Magnetic moments of Fe9Au2Ga10 (C2/m)

The starting structure is that of Fe3Ga4 (C2/m), with the Ga on one of its sites replaced by Au.

Method
VASP relaxed the atoms and the lattice in PBE, with PBE PAW potentials (Fe_pv, Ga_d, Au), a 520 eV cutoff, Gaussian smearing of 0.1 eV and 5×5×4 k-points along the computed cell's own vectors. The spins are collinear and spin–orbit coupling is left out, so no moment has an orbital part. An atom's moment is the part within a sphere round it, so the atoms' moments needn't add up to the cell's. In a test, such moments on V to Ni lay typically 0.2 to 0.4 μB from measured ordered moments. In a test, a search of spin orders like the one below ended with antiparallel spins for three in four known antiferromagnets, and with parallel ones for seven in eight ferromagnets.

Computing times, on virtual CPUs of a shared Intel Xeon server
Method | k-points | Work | Runs | Total CPU time
PBE (VASP) | 5×5×4 | 1 cell of 21 atoms, relaxed | 4 | 27 h
A total includes any relaxation, mostly from another method's geometry, and further runs for band edges, spin states, other properties or references, whose cells and meshes can differ.

The PBE formation energy is against the pure elements, each relaxed by the same method, and has no fitted corrections. In a test on known compounds, such values lay typically 0.05 eV per atom from measured enthalpies, and over 0.18 in one case of ten. It doesn't show whether the crystal is stable against other compounds.

Results
Property | Method and value
Net spin moment of the 21-atom cell | PBE gives 18.28 μB
Formation energy | PBE gives −0.142 eV/atom
Volume | PBE gives 14.22 Å³ per atom

In PBE the state given has parallel spins, and no gap or one of under 0.1 eV. Its spins started with sizes of 3 μB on Fe. The crystal was first relaxed from a start with parallel spins, and two other patterns of signs were then tried at that geometry. The first state is the one given. The nearest other had antiparallel spins that don't cancel, with a net moment of 1.89 μB for this cell, and lay 87 meV per atom of Fe above it. An order that wasn't tried may lie lower. The relaxation kept the symmetry of the atoms and their starting spins. Any distortions of under 0.02 Å were then averaged out.

Structure
The crystal is monoclinic (C2/m). Its 21-atom cell in fractional coordinates:
a, b, c = 6.349, 6.349, 7.929 Å; α, β, γ = 101.05°, 101.05°, 74.33°
Fe 0 0 0
Fe 0.5007 0.5007 0.3287
Fe 0.4993 0.4993 0.6713
Fe 0.2473 0.2473 0.6617
Fe 0.7527 0.7527 0.3383
Fe 0.3402 0.96 0.8621
Fe 0.96 0.3402 0.8621
Fe 0.6598 0.04 0.1379
Fe 0.04 0.6598 0.1379
Ga 0.2838 0.2838 0.0956
Ga 0.7162 0.7162 0.9044
Ga 0.8171 0.3814 0.1564
Ga 0.3814 0.8171 0.1564
Ga 0.1829 0.6186 0.8436
Ga 0.6186 0.1829 0.8436
Ga 0.5572 0.1512 0.4439
Ga 0.1512 0.5572 0.4439
Ga 0.4428 0.8488 0.5561
Ga 0.8488 0.4428 0.5561
Au 0.0518 0.0518 0.3516
Au 0.9482 0.9482 0.6484

Spin moments in μB, in the same order of atoms:
PBE: 2.27 1.98 1.98 2.28 2.28 2.15 2.15 2.15 2.15 −0.09 −0.09 −0.08 −0.08 −0.08 −0.08 −0.07 −0.07 −0.07 −0.07 0.00 0.00